GdPd6As4 (P-6m2)

The starting structure is that of CaRh6As4 (P-6m2), with Ca replaced by Gd, and Rh replaced by Pd.

Method
VASP relaxed the atoms and the lattice in PBE+U, with PBE PAW potentials (As, Pd, Gd), a 520 eV cutoff, Gaussian smearing of 0.1 eV, U = 6 eV on Gd f and 4×4×4 k-points along the computed cell's own vectors. The spins are collinear and spin–orbit coupling is left out, so no moment has an orbital part. An atom's moment is the part within a sphere round it, so the atoms' moments needn't add up to the cell's. In a test, a search of spin orders like the one below ended with antiparallel spins for three in four known antiferromagnets, and with parallel ones for seven in eight ferromagnets.

Computing times, on virtual CPUs of a shared server
Method | k-points | Work | Runs | Total CPU time
PBE+U (VASP) | 4×4×4 | 1 cell of 22 atoms, relaxed | 8 | 9.6 h
A total includes any relaxation, mostly from another method's geometry, and further runs for band edges, spin states, other properties or references, whose cells and meshes can differ.

The PBE+U formation energy is against the pure elements, each relaxed by the same method, and has no fitted corrections. In a test on known compounds, such values lay typically 0.05 eV per atom from measured enthalpies, and over 0.18 in one case of ten. It doesn't show whether the crystal is stable against other compounds.

Results
Property | Method and value
Net spin moment of the 22-atom cell | PBE+U gives 0.00 μB
Formation energy | PBE+U gives −0.562 eV/atom
Volume | PBE+U gives 17.37 Å³ per atom

In PBE+U the state given has antiparallel spins that cancel, and no gap or one of under 0.1 eV. Its spins started with sizes of 7 μB on Gd. The cell was doubled to hold this order. The crystal was first relaxed from a start with parallel spins, and two other patterns of signs were then tried at that geometry. The lower lay 3 meV per atom of Gd below the first state, so it was relaxed in its turn and is the one given. The first had parallel spins, with a net moment of 14.38 μB for this cell. So small a difference leaves the true order open. The relaxation kept the symmetry of the atoms and their starting spins. Any distortions of under 0.02 Å were then averaged out.

Structure
The crystal is hexagonal (P-6m2). Its 22-atom cell in JSON:
{"lattice_angstrom": [[7.4033, 0.0, 0.0], [0.0, 0.0, -8.0518], [-3.7017, 6.4115, 4.0259]], "species": ["As", "As", "As", "As", "As", "As", "As", "As", "Pd", "Pd", "Pd", "Pd", "Pd", "Pd", "Pd", "Pd", "Pd", "Pd", "Pd", "Pd", "Gd", "Gd"], "fractional": [[0.8121, 0.844, 0.1879], [0.3759, 0.844, 0.1879], [0.3333, 0.3333, 0.6667], [0.8121, 0.0621, 0.6241], [0.8121, 0.344, 0.1879], [0.3759, 0.344, 0.1879], [0.3333, 0.8333, 0.6667], [0.8121, 0.5621, 0.6241], [0.1969, 0.1516, 0.8031], [0.1969, 0.9469, 0.3938], [0.5355, 0.0355, 0.0709], [0.9291, 0.2323, 0.4645], [0.5355, 0.2323, 0.4645], [0.6062, 0.1516, 0.8031], [0.1969, 0.6516, 0.8031], [0.1969, 0.4469, 0.3938], [0.5355, 0.5355, 0.0709], [0.9291, 0.7323, 0.4645], [0.5355, 0.7323, 0.4645], [0.6062, 0.6516, 0.8031], [0.0, 0.0, 0.0], [0.0, 0.5, 0.0]]}

Spin moments in μB, in the same order of atoms:
PBE+U: 0.00 0.00 0.00 0.00 0.00 0.00 0.00 0.00 0.00 0.00 −0.01 0.00 0.00 0.00 0.00 0.00 0.01 0.00 0.00 0.00 6.91 −6.91